Relaxed structures: Sr3MoO6

One point defect at a time was put into Sr3MoO6: O vacancy (site 1 of 2); Sr interstitial. The perfect cell has 40 atoms. Its lattice was held, and the atoms relaxed.

A neutral O vacancy (site 1 of 2) in Sr3MoO6 (R-3), 40-atom cell, spin-polarized, relaxed in HSE06:
39
Lattice="4.896 -2.8267 7.6248 -4.896 -2.8267 7.6248 0 -5.6534 -7.6248" pbc="T T T"
O -0.935 -6.935 -3.031
O -0.531 -4.252 -3.015
O 1.719 -5.944 -2.805
Mo 0.036 -5.672 -1.873
O -1.576 -5.466 -0.867
O 0.518 -7.22 -0.849
O 0.947 -4.414 -0.791
O 3.453 -7.556 0.224
O -3.879 -7.282 1.226
O 0.514 -1.448 1.264
Sr 0.902 -7.879 1.435
Sr -2.415 -5.353 1.458
Sr 1.496 -3.775 1.584
Sr 4.016 -6.144 2.315
Sr -1.545 -2.136 2.382
Sr -2.459 -8.83 2.503
O -0.936 -6.922 2.714
O 1.626 -5.968 2.715
O -0.624 -4.235 2.657
Mo -0.022 -5.712 3.864
O -1.64 -5.437 5.032
O 0.918 -4.455 4.978
Sr 1.682 -9.259 5.114
O 0.556 -7.201 5.092
Sr -4.021 -5.122 5.223
Sr 2.395 -2.59 5.399
Sr -1.547 -7.494 6.219
Sr 2.429 -6.039 6.162
Sr -0.995 -3.4 6.158
O -3.51 -2.862 6.354
O 3.936 -4.156 6.512
Mo -4.813 -2.911 7.672
O -1.023 -6.883 8.506
O 1.558 -5.886 8.456
O -0.67 -4.152 8.504
Mo -0.014 -5.624 9.529
O 1.052 -4.311 10.515
O 0.616 -7.115 10.581
O -1.527 -5.423 10.7

A neutral O vacancy (site 1 of 2) in Sr3MoO6 (R-3), 40-atom cell, spin-polarized, relaxed in PBEsol:
39
Lattice="4.8775 -2.816 7.5901 -4.8775 -2.816 7.5901 0 -5.632 -7.5901" pbc="T T T"
O -0.957 -6.931 -3.025
O -0.568 -4.199 -3.006
O 1.724 -5.916 -2.815
Mo 0.029 -5.645 -1.867
O 0.526 -7.199 -0.828
O -1.612 -5.437 -0.849
O 0.964 -4.35 -0.782
O 3.423 -7.517 0.223
O -3.866 -7.253 1.217
O 0.513 -1.45 1.27
Sr 0.894 -7.872 1.429
Sr -2.41 -5.333 1.449
Sr 1.512 -3.733 1.568
Sr 4.005 -6.114 2.298
Sr -1.555 -2.12 2.363
Sr -2.432 -8.809 2.483
O -0.939 -6.908 2.675
O 1.589 -5.923 2.726
O -0.604 -4.225 2.678
Mo -0.017 -5.687 3.843
O 0.542 -7.148 5.025
O -1.604 -5.435 4.976
O 0.927 -4.416 4.974
Sr 1.674 -9.231 5.119
Sr -4.007 -5.122 5.21
Sr 2.39 -2.562 5.387
Sr 2.429 -6.011 6.133
Sr -0.978 -3.372 6.128
Sr -1.556 -7.501 6.197
O -3.481 -2.87 6.313
O 3.927 -4.148 6.498
Mo -4.788 -2.907 7.64
O 1.588 -5.867 8.406
O -0.68 -4.119 8.449
O -1.032 -6.898 8.456
Mo -0.008 -5.609 9.491
O 0.644 -7.121 10.539
O 1.052 -4.275 10.487
O -1.552 -5.418 10.66

A neutral O vacancy (site 1 of 2) in Sr3MoO6 (R-3), 40-atom cell, spin-polarized, relaxed in r2SCAN:
39
Lattice="4.9092 -2.8343 7.633 -4.9092 -2.8343 7.633 0 -5.6687 -7.633" pbc="T T T"
O -0.939 -6.962 -3.044
O -0.552 -4.25 -3.019
O 1.728 -5.951 -2.817
Mo 0.034 -5.688 -1.876
O -1.595 -5.488 -0.862
O 0.527 -7.244 -0.847
O 0.951 -4.41 -0.783
O 3.453 -7.56 0.215
O -3.89 -7.292 1.227
O 0.526 -1.45 1.268
Sr 0.915 -7.908 1.433
Sr -2.423 -5.362 1.461
Sr 1.506 -3.774 1.597
Sr 4.027 -6.157 2.321
Sr -1.552 -2.131 2.366
Sr -2.455 -8.853 2.498
O -0.936 -6.944 2.694
O 1.628 -5.983 2.728
O -0.629 -4.239 2.674
Mo -0.025 -5.731 3.869
O -1.64 -5.462 5.034
O 0.922 -4.46 4.996
Sr 1.684 -9.292 5.129
O 0.556 -7.223 5.087
Sr -4.03 -5.149 5.243
Sr 2.404 -2.594 5.409
Sr -1.552 -7.538 6.235
Sr 2.44 -6.058 6.155
Sr -0.997 -3.405 6.159
O -3.513 -2.885 6.352
O 3.943 -4.174 6.53
Mo -4.825 -2.915 7.679
O -1.028 -6.917 8.515
O 1.57 -5.897 8.454
O -0.683 -4.156 8.507
Mo -0.012 -5.64 9.541
O 1.053 -4.312 10.531
O 0.633 -7.137 10.6
O -1.547 -5.445 10.718

A neutral Sr interstitial in Sr3MoO6 (R-3), 40-atom cell, spin-polarized, relaxed in HSE06:
41
Lattice="4.896 -2.8267 7.6248 -4.896 -2.8267 7.6248 0 -5.6534 -7.6248" pbc="T T T"
O 1.432 -5.933 -3.182
O -1.031 -6.88 -2.909
O -0.585 -4.054 -2.712
Mo -0.014 -5.672 -1.912
O 1.265 -4.464 -0.955
O 0.679 -7.117 -0.844
O -1.495 -5.449 -0.744
Sr 2.56 -6.157 0.171
O -4.125 -7.168 1.108
O 0.447 -1.452 1.213
O 3.177 -8.228 1.255
Sr 1.49 -3.561 1.357
Sr -2.477 -5.349 1.548
Sr 0.827 -8.121 2.039
Sr -2.525 -8.831 2.102
O 1.602 -5.782 2.421
Sr -1.584 -1.972 2.429
O -0.571 -4.188 2.525
Sr 4.014 -6.334 2.719
O -1.096 -6.917 2.818
Mo 0.119 -5.464 3.743
O 0.833 -7.113 4.708
O -1.486 -5.191 4.898
O 1.076 -4.425 4.945
Sr 2.513 -2.513 5.064
Sr -1.488 -7.518 5.24
Sr -3.875 -4.994 5.375
Sr 1.504 -9.418 5.479
O -0.719 -9.771 6.325
Sr 2.409 -6.011 6.265
Sr -0.834 -3.363 6.293
O 3.909 -3.996 6.479
O -3.255 -3.068 6.702
Mo 4.796 -2.846 7.666
O -0.96 -6.987 8.494
O -0.489 -4.178 8.539
O 1.587 -5.92 8.558
Mo -0.027 -5.759 9.554
O -1.693 -5.414 10.462
O 0.532 -7.224 10.668
O 0.923 -4.583 10.806

A neutral Sr interstitial in Sr3MoO6 (R-3), 40-atom cell, spin-polarized, relaxed in PBEsol:
41
Lattice="4.8775 -2.816 7.5901 -4.8775 -2.816 7.5901 0 -5.632 -7.5901" pbc="T T T"
O 1.456 -5.925 -3.174
O -1.038 -6.892 -2.898
O -0.604 -4.029 -2.714
Mo -0.014 -5.653 -1.898
O 1.267 -4.425 -0.944
O 0.68 -7.117 -0.809
O -1.527 -5.431 -0.728
Mo 4.78 -8.454 0.031
Sr 2.547 -6.128 0.167
O -4.089 -7.131 1.12
O 3.172 -8.193 1.241
O 0.449 -1.447 1.196
Sr 1.498 -3.543 1.356
Sr -2.469 -5.314 1.546
Sr 0.816 -8.093 1.98
Sr -2.517 -8.798 2.099
O 1.589 -5.767 2.409
Sr -1.577 -1.955 2.414
O -0.558 -4.156 2.51
Sr 4.008 -6.282 2.693
O -1.089 -6.892 2.809
Mo 0.112 -5.461 3.722
O 0.83 -7.082 4.68
O -1.484 -5.186 4.868
O 1.063 -4.397 4.933
Sr 2.488 -2.505 5.055
Sr -1.485 -7.507 5.225
Sr -3.873 -4.995 5.366
Sr 1.516 -9.369 5.453
Sr 2.402 -5.986 6.235
Sr -0.836 -3.341 6.247
O -0.703 -9.743 6.306
O 3.884 -3.997 6.434
O -3.248 -3.055 6.663
O -0.96 -7 8.459
O 1.61 -5.886 8.517
O -0.515 -4.157 8.481
Mo -0.023 -5.729 9.522
O -1.707 -5.399 10.431
O 0.564 -7.204 10.641
O 0.922 -4.526 10.764

A neutral Sr interstitial in Sr3MoO6 (R-3), 40-atom cell, spin-polarized, relaxed in r2SCAN:
41
Lattice="4.9092 -2.8343 7.633 -4.9092 -2.8343 7.633 0 -5.6687 -7.633" pbc="T T T"
O 1.433 -5.945 -3.204
O -1.037 -6.919 -2.904
O -0.6 -4.06 -2.704
Mo -0.009 -5.688 -1.907
O 1.28 -4.471 -0.958
O 0.697 -7.145 -0.833
O -1.506 -5.472 -0.728
Sr 2.588 -6.166 0.172
O -4.142 -7.174 1.107
O 0.441 -1.459 1.217
O 3.182 -8.253 1.262
Sr 1.496 -3.569 1.351
Sr -2.493 -5.358 1.561
Sr 0.831 -8.14 2.022
Sr -2.529 -8.85 2.081
O 1.611 -5.797 2.417
Sr -1.591 -1.977 2.443
O -0.571 -4.194 2.52
Sr 4.022 -6.349 2.73
O -1.099 -6.94 2.812
Mo 0.121 -5.481 3.743
O 0.846 -7.136 4.705
O -1.499 -5.205 4.894
O 1.077 -4.434 4.962
Sr 2.505 -2.516 5.068
Sr -1.488 -7.547 5.236
Sr -3.886 -5.015 5.39
Sr 1.515 -9.438 5.501
O -0.722 -9.8 6.315
Sr 2.413 -6.025 6.281
Sr -0.836 -3.366 6.29
O 3.912 -4.013 6.47
O -3.255 -3.084 6.725
Mo 4.8 -2.856 7.671
O -0.955 -7.02 8.493
O -0.495 -4.186 8.538
O 1.608 -5.926 8.576
Mo -0.027 -5.769 9.572
O -1.712 -5.43 10.47
O 0.54 -7.249 10.691
O 0.917 -4.582 10.833
